Relaxed structures: CsScMnBr6

The amount of Cl in CsScMnBr6 was varied, by putting it in place of one Br atom in cells of 27 and 9 atoms. In each cell the atoms and the lattice relaxed.

Cl substituting for Br in CsScMnBr6 (P312), 5.56% Cl, spin-polarized, relaxed in HSE06:
27
Lattice="7.0363 -0.0012 8.2307 -3.4392 6.0061 8.1632 -3.4349 -6.001 8.1613" pbc="T T T"
Cl 2.685 0.038 5.503
Br -1.289 -2.252 5.624
Br -1.338 2.224 5.625
Cs 0.231 -0.003 8.093
Br -2.084 -3.792 10.746
Br -2.136 3.777 10.743
Br 1.34 -2.259 10.778
Br -2.463 0.038 10.76
Br 4.43 0.029 10.759
Br 1.395 2.233 10.764
Sc 0.064 -4.045 12.296
Mn -3.406 -2.005 12.261
Mn 3.551 -2.019 12.298
Sc -3.408 2.015 12.263
Sc 3.553 2.015 12.298
Mn 0.069 4.041 12.286
Br 2.218 -3.811 13.835
Br -4.27 0.031 13.803
Br 2.668 0.028 13.822
Br 2.269 3.775 13.829
Br -1.234 -2.329 13.859
Br -1.284 2.312 13.852
Cs -6.86 0.006 16.332
Cs 0.107 0.005 16.349
Br 1.422 -2.235 18.942
Br -2.47 0.032 18.876
Br 1.475 2.21 18.946

Cl substituting for Br in CsScMnBr6 (P312), 5.56% Cl, spin-polarized, relaxed in PBEsol:
27
Lattice="6.8821 -0.0018 8.1367 -3.361 5.8685 8.0672 -3.3578 -5.8665 8.0671" pbc="T T T"
Cl 2.601 0.013 5.449
Br -1.267 -2.164 5.558
Br -1.276 2.154 5.558
Cs 0.237 -0.006 7.998
Br -2.071 -3.73 10.624
Br -2.362 0.014 10.637
Br 4.362 0.006 10.63
Br 1.326 2.162 10.643
Br -2.084 3.731 10.618
Br 1.311 -2.171 10.653
Mn -3.328 -1.962 12.117
Sc -3.329 1.967 12.118
Mn 0.068 3.948 12.148
Sc 0.065 -3.954 12.157
Mn 3.474 -1.976 12.153
Sc 3.477 1.97 12.153
Br -4.206 0.006 13.64
Br 2.207 -3.742 13.675
Br -1.209 -2.242 13.703
Br 2.579 0.005 13.659
Br -1.224 2.244 13.698
Br 2.22 3.728 13.67
Cs -6.704 0.003 16.141
Cs 0.107 0.003 16.159
Br 1.399 -2.147 18.72
Br -2.38 0.008 18.658
Br 1.413 2.137 18.724

Cl substituting for Br in CsScMnBr6 (P312), 5.56% Cl, spin-polarized, relaxed in r2SCAN:
27
Lattice="6.9764 -0.0011 8.2749 -3.4013 5.9443 8.1998 -3.3985 -5.9417 8.1991" pbc="T T T"
Cl 2.628 0.025 5.521
Br -1.269 -2.191 5.639
Br -1.299 2.168 5.638
Cs 0.252 -0.004 8.132
Br -2.086 -3.787 10.811
Br 1.323 -2.2 10.842
Br -2.383 0.028 10.825
Br 4.432 0.018 10.822
Br 1.361 2.183 10.829
Br -2.12 3.78 10.808
Mn -3.366 -1.987 12.318
Sc -3.367 1.994 12.319
Mn 0.075 3.998 12.347
Sc 0.071 -4.003 12.355
Mn 3.525 -2.001 12.358
Sc 3.528 1.996 12.358
Br 2.231 -3.803 13.891
Br -1.208 -2.274 13.919
Br -4.262 0.017 13.851
Br 2.606 0.017 13.871
Br -1.241 2.263 13.912
Br 2.266 3.776 13.886
Cs -6.783 0.004 16.406
Cs 0.116 0.003 16.43
Br 1.413 -2.175 19.045
Br -2.396 0.02 18.979
Br 1.449 2.155 19.049

Cl substituting for Br in CsScMnBr6 (P312), 16.7% Cl, spin-polarized, relaxed in HSE06:
9
Lattice="6.9844 -0.0069 0.1512 -3.4982 5.9247 -0.0725 0.1796 0.0042 8.1331" pbc="T T T"
Br -2.143 3.751 2.534
Br 4.526 0.03 2.618
Br 1.41 2.153 2.601
Mn 0.059 3.959 4.081
Sc 3.55 1.953 4.166
Cl 2.739 0.032 5.525
Br 2.203 3.661 5.711
Br 5.65 2.225 5.785
Cs -3.151 5.927 7.959

Cl substituting for Br in CsScMnBr6 (P312), 16.7% Cl, spin-polarized, relaxed in PBEsol:
9
Lattice="6.84 -0.0053 0.1529 -3.4246 5.7912 -0.0756 0.1801 0.0012 8.0227" pbc="T T T"
Br -2.092 3.703 2.49
Br 4.467 0.009 2.58
Br 1.348 2.084 2.565
Mn 0.06 3.867 4.023
Sc 3.479 1.912 4.108
Cl 2.667 0.007 5.456
Br 2.149 3.608 5.641
Br 5.559 2.169 5.718
Cs -3.075 5.79 7.841

Cl substituting for Br in CsScMnBr6 (P312), 16.7% Cl, spin-polarized, relaxed in r2SCAN:
9
Lattice="6.9309 -0.0048 0.1646 -3.4696 5.8621 -0.0806 0.1933 0.0023 8.1551" pbc="T T T"
Br -2.124 3.749 2.543
Br 4.537 0.022 2.642
Br 1.384 2.104 2.619
Mn 0.067 3.913 4.09
Sc 3.531 1.938 4.181
Cl 2.693 0.018 5.53
Br 2.193 3.653 5.728
Br 5.629 2.179 5.808
Cs -3.097 5.864 7.971
